Crystal record: Ca2ScSe3 (Immm)

Ca2ScSe3 was derived from Ca2LaSe3 (Immm) by replacing La by Sc.

Structure relaxed by r2SCAN in our DFT code. Relaxed separately: the hybrid HSE06 (our DFT code), PBEsol (VASP) and the machine-learned potential PET-OMAD-S.

Computing times, on virtual CPUs of a shared AMD EPYC server
Method | k-points | One run
r2SCAN (our DFT code) | 10×10×10 | 1.8 min on 1 CPU
r2SCAN (GPAW) | 10×10×10 | not given
PBEsol (VASP) | 10×10×10 | not given
MS-PBEl (VASP) | 10×10×10 | not given
r2SCAN+SOC (our DFT code) | 10×10×10 | 2.2 min on 4 CPUs
HSE06 (our DFT code) | 8×8×8 | 36 s on 8 CPUs
PET-OMAD-S | n/a | under 1 s on 1 CPU
One run is the wall time to compute the 6-atom cell from scratch, at fixed geometry with those k-points, plus any analysis of its bands, orbitals and charges, which differs between methods.

HSE06 tends to make a metal's bands too wide and its moments too large, so a GGA is often nearer to measurement. The density of states is a broadened average over interpolated bands, and can be 20% or more from the value at the Fermi level itself.

The crystal is orthorhombic (Immm). Its primitive cell in extended XYZ format, in Å:
6
Lattice="-4.0431 0 0 0 5.7635 0 2.0215 -2.8817 -6.1281" pbc="T T T"
Ca -2.022 2.882 -2.073
Ca 0 0 -4.056
Se 0 2.882 0
Se 0 2.882 -4.214
Se -2.022 0 -1.914
Sc 0 0 0

Formation energy (eV/atom): r2SCAN gives −2.104, HSE06 gives −1.993, PBEsol gives −1.875, PET-OMAD-S gives −1.878
Volume per atom (Å³): r2SCAN gives 23.80, HSE06 gives 23.71, PBEsol gives 23.02, PET-OMAD-S gives 22.89
Bulk modulus (GPa): HSE06 gives 61, PET-OMAD-S gives 59
Density of states at E_F (states/eV per atom): r2SCAN gives 0.41, HSE06 gives 0.32, PBEsol gives 0.38
Shear modulus (GPa): HSE06 gives 41, PET-OMAD-S gives 37
Debye temperature from elasticity (K): HSE06 gives 359, PET-OMAD-S gives 338
Highest phonon at Γ (cm⁻¹): HSE06 gives 237, PET-OMAD-S gives 243

It has no band gap in r2SCAN, and the states at the Fermi level are mainly Sc d. It has none in HSE06 either.

At 0 K, rVV10 in our DFT code finds no imaginary vibration at the zone centre.